Relaxed structures: HfB2

In HfB2, every Hf atom was replaced by Ti or Zr. Each began in the structure of HfB2, and the atoms and the lattice relaxed within its symmetry.

TiB2 (P6/mmm), relaxed in rev-vdW-DF2 (VASP):
{"group": "P6/mmm", "cell": {"a": 3.025, "c": 3.216}, "sites": [["B", "2d", "1/3", "2/3", 0.5], ["Ti", "1a", 0, 0, 0]]}

ZrB2 (P6/mmm), relaxed in rev-vdW-DF2 (VASP):
{"group": "P6/mmm", "cell": {"a": 3.163, "c": 3.538}, "sites": [["B", "2d", "1/3", "2/3", 0.5], ["Zr", "1a", 0, 0, 0]]}

TiB2 (P6/mmm), held on the lattice of HfB2, relaxed in rev-vdW-DF2 (VASP):
{"group": "P6/mmm", "cell": {"a": 3.133, "c": 3.48}, "sites": [["B", "2d", "1/3", "2/3", 0.5], ["Ti", "1a", 0, 0, 0]]}
